Orthorhombic Cs2CaTe2 from first principles

This crystal was derived from Cs2CaSe2 (Ibam) by replacing Se by Te.

The geometry is from r2SCAN (our DFT code, 500 eV cutoff) under symmetry constraints. Single-point runs followed with the hybrid HSE06 (our DFT code). Values from PBEsol (our DFT code) follow a separate relaxation.

Computing times, on virtual CPUs of a shared AMD EPYC server
Method | k-points | One run
r2SCAN (our DFT code) | 5×5×5 | 1.8 min on 1 CPU
PBEsol (our DFT code) | 5×5×5 | 78 s on 1 CPU
revTPSS (VASP) | 5×5×5 | not given
LMBJ (VASP) | 5×5×5 | not given
DD-PBE0 (VASP) | 3×3×3 | not given
HSE06 (our DFT code) | 3×3×3 | 58 s on 2 CPUs
One run is the wall time to compute the 10-atom cell from scratch, at fixed geometry with those k-points, plus any analysis of its bands, orbitals and charges, which differs between methods. One run of DD-PBE0 (VASP) leaves out the run for its permittivity.

Spin-orbit coupling is left out of the properties listed below, though the crystal holds Te.

The crystal is orthorhombic (Ibam). Its primitive cell in fractional coordinates:
a, b, c = 9.632, 9.632, 9.632 Å; α, β, γ = 128.02°, 73.03°, 132.52°
Ca 0.75 0.75 0
Ca 0.25 0.25 0
Te 0.6053 0.702 0.3073
Te 0.3947 0.298 0.6927
Te 0.8947 0.202 0.0967
Te 0.1053 0.798 0.9033
Cs 0.8525 0.6553 0.5078
Cs 0.1475 0.3447 0.4922
Cs 0.6475 0.1553 0.8029
Cs 0.3525 0.8447 0.1971

Property | Method and value
Band gap (eV) | r2SCAN gives 2.72, HSE06 gives 2.96, PBEsol gives 2.21
Formation energy (eV/atom) | r2SCAN gives −1.501, PBEsol gives −1.251
Volume per atom (Å³) | r2SCAN gives 50.68, PBEsol gives 48.19
Mean static permittivity | r2SCAN gives 7.6, PBEsol gives 8.4
Bulk modulus (GPa) | PBEsol gives 14
Harmonic-mean electron mass (m_e) | r2SCAN gives 0.314, PBEsol gives 0.288

In r2SCAN the gap is indirect; the valence edge is mainly Te p; the conduction edge is mainly Cs s and Te s. LMBJ in the program VASP disagrees on the harmonic-mean electron mass, giving 1.931 m_e. The hybrid DD-PBE0 in the program VASP disagrees on the band gap, giving 3.76 eV.

At 0 K, r2SCAN finds no imaginary vibration at the zone centre.